Relaxed structures: GaAl4As3Sb2

Films of GaAl4As3Sb2 with (11-20) faces were cut to different thicknesses. Each has the bulk's composition, and bare surfaces. Indices refer to the conventional cell of the ordered crystal (R3m). The in-plane lattice was held at the bulk's, and all atoms relaxed.

GaAl4As3Sb2 (R3m), relaxed in r2SCAN (VASP):
{"group": "R3m", "cell": {"a": 4.156, "c": 51.041}, "sites": [["Al", "3a", 0, 0, 0.1981], ["Al", "3a", 0, 0, 0.3965], ["Al", "3a", 0, 0, 0.6035], ["Al", "3a", 0, 0, 0.8017], ["As", "3a", 0, 0, 0.1498], ["As", "3a", 0, 0, 0.3483], ["As", "3a", 0, 0, 0.9515], ["Ga", "3a", 0, 0, 0.9999], ["Sb", "3a", 0, 0, 0.5512], ["Sb", "3a", 0, 0, 0.7495]]}

GaAl4As3Sb2 (R3m), relaxed in PBEsol (VASP):
{"group": "R3m", "cell": {"a": 4.152, "c": 50.998}, "sites": [["Al", "3a", 0, 0, 0.1983], ["Al", "3a", 0, 0, 0.3965], ["Al", "3a", 0, 0, 0.6036], ["Al", "3a", 0, 0, 0.8019], ["As", "3a", 0, 0, 0.0485], ["As", "3a", 0, 0, 0.6518], ["As", "3a", 0, 0, 0.8502], ["Ga", "3a", 0, 0, 0.0001], ["Sb", "3a", 0, 0, 0.2504], ["Sb", "3a", 0, 0, 0.4487]]}

The (11-20) surface of GaAl4As3Sb2 (R3m), 4.2 Å film, relaxed in r2SCAN (VASP):
20
Lattice="17.1823 -0.0003 0 -1.0053 7.1284 0 0 0 15.0762" pbc="T T F"
Sb 11.979 5.578 6.069
Sb 4.89 6.897 6.073
As 16.042 1.291 6.395
As 8.936 2.672 6.393
As 1.827 4.019 6.404
Al 13.882 0.629 7.297
Al 6.787 1.963 7.276
Ga -0.34 3.402 7.301
Al 9.719 4.813 7.256
Al 2.616 6.16 7.251
Al 10.221 1.249 7.821
Al 3.119 2.595 7.826
Al 13.38 4.194 7.779
Al 6.285 5.527 7.8
Ga -0.842 6.966 7.775
As 2.329 0.454 8.673
As 15.54 4.856 8.681
As 8.434 6.236 8.683
Sb 12.481 2.014 9.007
Sb 5.392 3.333 9.003

The (11-20) surface of GaAl4As3Sb2 (R3m), 4.2 Å film, relaxed in PBEsol (VASP):
20
Lattice="17.1674 0 0 -1.0043 7.1214 0 0 0 15.0762" pbc="T T F"
Sb 11.951 5.595 6.061
Sb 4.881 6.895 6.062
As 16.025 1.294 6.381
As 8.921 2.676 6.361
As 1.823 4.012 6.376
Al 13.872 0.629 7.327
Al 6.791 1.947 7.303
Ga -0.335 3.397 7.311
Al 9.716 4.802 7.284
Al 2.627 6.14 7.274
Al 13.369 4.189 7.749
Al 10.219 1.242 7.792
Al 3.129 2.579 7.802
Al 6.289 5.507 7.773
Ga -0.837 6.958 7.765
As 2.325 0.451 8.7
As 15.523 4.855 8.695
As 8.419 6.237 8.716
Sb 12.454 2.034 9.015
Sb 5.383 3.335 9.014

The (11-20) surface of GaAl4As3Sb2 (R3m), 6.2 Å film, relaxed in r2SCAN (VASP):
30
Lattice="17.1823 -0.0003 0 -1.0053 7.1284 0 0 0 17.1523" pbc="T T F"
Sb 12.167 5.303 6.105
Sb 5.052 6.686 6.109
As 16.292 1.09 6.368
As 9.106 2.517 6.377
As 1.921 3.927 6.381
Al 13.961 0.581 6.835
Al 6.792 1.979 6.836
Al 9.686 4.816 6.947
Ga -0.369 3.399 6.974
Al 2.566 6.214 6.953
Ga 17.052 0.156 8.576
As 2.357 0.498 8.576
Al 9.853 1.6 8.576
Sb 12.522 1.95 8.576
Al 2.693 3.009 8.576
Sb 5.356 3.357 8.576
Al 13.062 4.56 8.576
As 15.545 4.808 8.576
Al 5.96 5.953 8.576
As 8.454 6.226 8.576
Ga -0.369 3.399 10.178
Al 9.686 4.816 10.206
Al 2.566 6.214 10.2
Al 13.961 0.581 10.317
Al 6.792 1.979 10.316
As 16.292 1.09 10.784
As 9.106 2.517 10.775
As 1.921 3.927 10.771
Sb 12.167 5.303 11.047
Sb 5.052 6.686 11.044

The (11-20) surface of GaAl4As3Sb2 (R3m), 6.2 Å film, relaxed in PBEsol (VASP):
30
Lattice="17.1674 0 0 -1.0043 7.1214 0 0 0 17.1523" pbc="T T F"
Sb 12.163 5.288 6.1
Sb 5.055 6.674 6.104
As 16.291 1.078 6.361
As 9.107 2.503 6.358
As 1.918 3.916 6.362
Al 13.956 0.569 6.866
Al 6.788 1.97 6.869
Ga -0.37 3.39 6.989
Al 9.69 4.804 6.97
Al 2.576 6.2 6.976
Ga 17.028 0.162 8.576
As 2.346 0.51 8.576
Al 9.828 1.617 8.576
Sb 12.498 1.963 8.576
Al 2.666 3.026 8.576
Sb 5.333 3.377 8.576
Al 13.033 4.579 8.576
As 15.523 4.809 8.576
Al 5.944 5.978 8.576
As 8.442 6.233 8.576
Ga -0.37 3.39 10.163
Al 9.69 4.804 10.182
Al 2.576 6.2 10.177
Al 13.956 0.569 10.287
Al 6.788 1.97 10.283
As 16.291 1.078 10.792
As 9.107 2.503 10.794
As 1.918 3.916 10.79
Sb 5.055 6.674 11.049
Sb 12.163 5.288 11.053

The (11-20) surface of GaAl4As3Sb2 (R3m), 8.3 Å film, relaxed in r2SCAN (VASP):
40
Lattice="17.1823 -0.0003 0 -1.0053 7.1284 0 0 0 19.2285" pbc="T T F"
Sb 12.175 5.316 5.992
Sb 5.008 6.708 5.998
As 16.279 1.098 6.404
As 9.124 2.5 6.406
As 1.953 3.908 6.426
Al 13.974 0.52 6.933
Al 6.831 1.91 6.922
Al 9.777 4.768 7.046
Ga -0.306 3.364 7.112
Al 2.614 6.171 7.075
Al 13.16 4.474 8.347
Al 6.039 5.864 8.332
Ga 17.087 0.093 8.515
Al 9.9 1.52 8.522
Al 2.788 2.921 8.519
As 2.368 0.445 8.64
Sb 12.555 1.91 8.644
Sb 5.439 3.301 8.647
As 15.603 4.762 8.637
As 8.495 6.164 8.598
As 16.106 1.198 10.591
As 8.998 2.6 10.63
As 1.866 4.009 10.588
Sb 12.052 5.474 10.584
Sb 4.936 6.865 10.581
Ga 16.584 3.657 10.714
Al 9.398 5.084 10.707
Al 2.286 6.486 10.71
Al 13.663 0.91 10.882
Al 6.542 2.299 10.896
Ga -0.808 6.928 12.116
Al 10.28 1.204 12.182
Al 3.117 2.606 12.154
Al 13.471 4.085 12.296
Al 6.328 5.474 12.306
As 2.455 0.344 12.802
As 15.776 4.662 12.825
As 8.622 6.064 12.823
Sb 12.677 1.752 13.236
Sb 5.511 3.144 13.23

The (11-20) surface of GaAl4As3Sb2 (R3m), 8.3 Å film, relaxed in PBEsol (VASP):
40
Lattice="17.1674 0 0 -1.0043 7.1214 0 0 0 19.2285" pbc="T T F"
Sb 12.165 5.314 5.973
Sb 5.001 6.709 5.977
As 16.263 1.095 6.399
As 9.126 2.487 6.392
As 1.96 3.897 6.408
Al 13.962 0.504 6.987
Al 6.833 1.892 6.976
Ga -0.295 3.354 7.137
Al 9.798 4.746 7.091
Al 2.637 6.15 7.117
Al 13.142 4.481 8.324
Al 6.025 5.871 8.306
Ga 17.063 0.096 8.512
Al 9.879 1.525 8.526
Al 2.779 2.926 8.519
As 2.356 0.451 8.648
As 15.588 4.761 8.646
As 8.48 6.163 8.603
Sb 12.53 1.921 8.675
Sb 5.427 3.312 8.677
As 16.09 1.2 10.583
As 8.982 2.603 10.625
As 1.854 4.012 10.581
Sb 12.028 5.482 10.553
Sb 4.925 6.872 10.552
Ga 16.56 3.656 10.716
Al 9.377 5.086 10.702
Al 2.276 6.487 10.71
Al 13.644 0.92 10.904
Al 6.527 2.31 10.922
Al 10.3 1.185 12.138
Al 3.139 2.589 12.111
Ga -0.798 6.914 12.092
Al 13.46 4.064 12.241
Al 6.331 5.452 12.253
As 2.462 0.337 12.82
As 15.761 4.656 12.83
As 8.623 6.048 12.837
Sb 12.668 1.753 13.256
Sb 5.503 3.149 13.251
